Computed properties of Hg3Te2I2 (I213)

Hg3Te2I2 was built from Hg3Te2Cl2 (I213) by replacing Cl by I.

Method
Our DFT code relaxed the cell in r2SCAN, with our DFT code's soft PAW datasets, plane waves to 500 eV, Gaussian smearing of 0.02 eV. That geometry also served for the hybrid HSE06 (our DFT code).

Computing times, on virtual CPUs of a shared AMD EPYC server
Method | k-points | One run
r2SCAN (our DFT code) | 4×4×4 | 50 s on 2 CPUs
MS1 (VASP) | 4×4×4 | not given
rSCAN (VASP) | 4×4×4 | not given
B3LYP (VASP) | 2×2×2 | not given
HSE06 (our DFT code) | 2×2×2 | 48 s on 2 CPUs
One run is the wall time to compute the 14-atom cell from scratch, at fixed geometry with those k-points, plus any analysis of its bands, orbitals and charges, which differs between methods.

A machine-learned potential finds that this structure, once disturbed, distorts and gains at least 7 meV per atom. Spin-orbit coupling is left out of the properties listed below, though the crystal holds Hg, I and Te. The formation energy's elemental references include the I2 molecule.

Properties
Band gap (eV): r2SCAN gives 2.04, HSE06 gives 2.47
Formation energy (eV/atom): r2SCAN gives −0.382
Volume per atom (Å³): r2SCAN gives 37.22
Harmonic-mean electron mass (m_e): r2SCAN gives 0.295

In r2SCAN the gap is indirect; the valence edge is mainly I p and Te p. Local-orbital vdW-DF-cx in the program SIESTA disagrees on the harmonic-mean electron mass, giving 0.440 m_e.

Stability
At 0 K, r2SCAN finds a vibration that is very soft or unstable, though local-orbital vdW-DF-cx in the program SIESTA finds no imaginary vibration at the zone centre.

Structure
The crystal is cubic (I213). Its primitive cell in POSCAR format:
Hg3Te2I2
1.0
-5.0693 5.0693 5.0693
5.0693 -5.0693 5.0693
5.0693 5.0693 -5.0693
I Te Hg
4 4 6
Direct
0.0094 0.5 0
0.4906 0.4906 0.4906
0 0.0094 0.5
0.5 0 0.0094
0.5298 0.5 0
0.9702 0.9702 0.9702
0 0.5298 0.5
0.5 0 0.5298
0.3004 0.5504 0.75
0.1996 0.9496 0.25
0.5504 0.75 0.3004
0.9496 0.25 0.1996
0.25 0.1996 0.9496
0.75 0.3004 0.5504